Relaxed structures: Pd5AuIn4

Biaxial strain was applied to Pd5AuIn4 in the (100) plane. Positive strain is tensile. The atoms and the rest of the lattice relaxed, so that the only stress is the imposed one.

Pd5AuIn4 (P4/mmm), relaxed in PBEsol (VASP):
{"group": "P4/mmm", "cell": {"a": 3.254, "c": 15.894}, "sites": [["Au", "1d", 0.5, 0.5, 0.5], ["In", "2h", 0.5, 0.5, 0.1023], ["In", "2h", 0.5, 0.5, 0.3071], ["Pd", "1a", 0, 0, 0], ["Pd", "2g", 0, 0, 0.2046], ["Pd", "2g", 0, 0, 0.4008]]}

Pd5AuIn4 (P4/mmm), +1% biaxial strain in the (100) plane, relaxed in r2SCAN (VASP):
{"group": "Pmmm", "cell": {"a": 3.216, "b": 3.301, "c": 16.305}, "sites": [["Au", "1h", 0.5, 0.5, 0.5], ["In", "2t", 0.5, 0.5, 0.1018], ["In", "2t", 0.5, 0.5, 0.3061], ["Pd", "1a", 0, 0, 0], ["Pd", "2q", 0, 0, 0.2037], ["Pd", "2q", 0, 0, 0.3992]]}

Pd5AuIn4 (P4/mmm), +1% biaxial strain in the (100) plane, relaxed in PBEsol (VASP):
{"group": "Pmmm", "cell": {"a": 3.197, "b": 3.287, "c": 16.053}, "sites": [["Au", "1h", 0.5, 0.5, 0.5], ["In", "2t", 0.5, 0.5, 0.1021], ["In", "2t", 0.5, 0.5, 0.3069], ["Pd", "1a", 0, 0, 0], ["Pd", "2q", 0, 0, 0.2043], ["Pd", "2q", 0, 0, 0.4006]]}

Pd5AuIn4 (P4/mmm), +2% biaxial strain in the (100) plane, relaxed in r2SCAN (VASP):
{"group": "Pmmm", "cell": {"a": 3.17, "b": 3.334, "c": 16.466}, "sites": [["Au", "1h", 0.5, 0.5, 0.5], ["In", "2t", 0.5, 0.5, 0.1015], ["In", "2t", 0.5, 0.5, 0.3058], ["Pd", "1a", 0, 0, 0], ["Pd", "2q", 0, 0, 0.2034], ["Pd", "2q", 0, 0, 0.3989]]}

Pd5AuIn4 (P4/mmm), +2% biaxial strain in the (100) plane, relaxed in PBEsol (VASP):
{"group": "Pmmm", "cell": {"a": 3.149, "b": 3.319, "c": 16.212}, "sites": [["Au", "1h", 0.5, 0.5, 0.5], ["In", "2t", 0.5, 0.5, 0.1018], ["In", "2t", 0.5, 0.5, 0.3066], ["Pd", "1a", 0, 0, 0], ["Pd", "2q", 0, 0, 0.204], ["Pd", "2q", 0, 0, 0.4004]]}

Pd5AuIn4 (P4/mmm), +3% biaxial strain in the (100) plane, relaxed in r2SCAN (VASP):
{"group": "Pmmm", "cell": {"a": 3.127, "b": 3.366, "c": 16.627}, "sites": [["Au", "1h", 0.5, 0.5, 0.5], ["In", "2t", 0.5, 0.5, 0.1014], ["In", "2t", 0.5, 0.5, 0.3055], ["Pd", "1a", 0, 0, 0], ["Pd", "2q", 0, 0, 0.2033], ["Pd", "2q", 0, 0, 0.3986]]}

Pd5AuIn4 (P4/mmm), +3% biaxial strain in the (100) plane, relaxed in PBEsol (VASP):
{"group": "Pmmm", "cell": {"a": 3.104, "b": 3.352, "c": 16.371}, "sites": [["Au", "1h", 0.5, 0.5, 0.5], ["In", "2t", 0.5, 0.5, 0.1018], ["In", "2t", 0.5, 0.5, 0.3066], ["Pd", "1a", 0, 0, 0], ["Pd", "2q", 0, 0, 0.2041], ["Pd", "2q", 0, 0, 0.4003]]}

Pd5AuIn4 (P4/mmm), +3% biaxial strain in the (100) plane, other dimensions held, relaxed in r2SCAN (VASP):
{"group": "Pmmm", "cell": {"a": 3.268, "b": 3.366, "c": 16.627}, "sites": [["Au", "1h", 0.5, 0.5, 0.5], ["In", "2t", 0.5, 0.5, 0.1021], ["In", "2t", 0.5, 0.5, 0.307], ["Pd", "1a", 0, 0, 0], ["Pd", "2q", 0, 0, 0.2044], ["Pd", "2q", 0, 0, 0.3988]]}

Pd5AuIn4 (P4/mmm), +3% biaxial strain in the (100) plane, other dimensions held, relaxed in PBEsol (VASP):
{"group": "Pmmm", "cell": {"a": 3.254, "b": 3.352, "c": 16.371}, "sites": [["Au", "1h", 0.5, 0.5, 0.5], ["In", "2t", 0.5, 0.5, 0.1025], ["In", "2t", 0.5, 0.5, 0.3082], ["Pd", "1a", 0, 0, 0], ["Pd", "2q", 0, 0, 0.2057], ["Pd", "2q", 0, 0, 0.4009]]}
